Orthorhombic PbVH8 from first principles

This crystal was built from PbSnH8 (Amm2; itself made from SnH4 by substitution) by replacing Sn by Ge, then replacing Ge by V.

Method
We optimised the atoms and lattice with plane-wave PBEsol in Quantum ESPRESSO, keeping the symmetry. We then ran r2SCAN (GPAW) on the result. For comparison we relaxed it with PBE (GPAW).

Computing times, on virtual CPUs of a shared server
Method | k-points | One run
PBEsol (Quantum ESPRESSO) | 7×8×8 | not given
PBE (GPAW) | 7×8×8 | 92 s on 4 CPUs
r2SCAN (GPAW) | 7×8×8 | 4.3 min on 4 CPUs
One run is the wall time to compute the 10-atom cell from scratch, at fixed geometry with those k-points, plus any analysis of its bands, orbitals and charges, which differs between methods.

A machine-learned potential finds that this structure, once disturbed, distorts and gains at least 94 meV per atom. The density of states is a broadened average over interpolated bands, and can be 20% or more from the value at the Fermi level itself. Bulk PbVH8 was computed with parallel spins. At its relaxed geometry under PBEsol, the lower of two antiparallel starts ends about 45 meV per magnetic atom lower, so the moment, gap and stability given are not the ground state's.

Properties
Method | Formation energy (eV/atom) | Spin moment per atom (μB) | Volume per atom (Å³) | Density of states at E_F (states/eV per atom)
PBEsol | 0.331 | 0.27 | 8.34 | 0.32
r2SCAN | n/a | 0.28 | n/a | 0.22
PBE | 0.364 | 0.29 | 9.45 | 0.33

It has no band gap in PBEsol, and the states at the Fermi level are mainly V d. PBEsol in the program GPAW has no result, as its relaxation didn't settle in 14 steps. The machine-learned potential PET-OMat-S has no result, as its cell changes shape by over a third as it relaxes.

Stability
In PBEsol it is unstable against its elements.

Structure
The crystal is orthorhombic, Amm2 (No. 38), with a = 4.547 Å, b = 3.631 Å, c = 10.104 Å. Its sites are H 2a (0, 0, 0.4351), 2b (1/2, 0, 0.5308), 2a (0, 0, 0.5157), 2b (1/2, 0, 0.4523), 4c (0.269, 0, 0.0606), 4c (0.244, 0, 0.9808); V 2a (0, 0, 0.2228); Pb 2b (1/2, 0, 0.7605).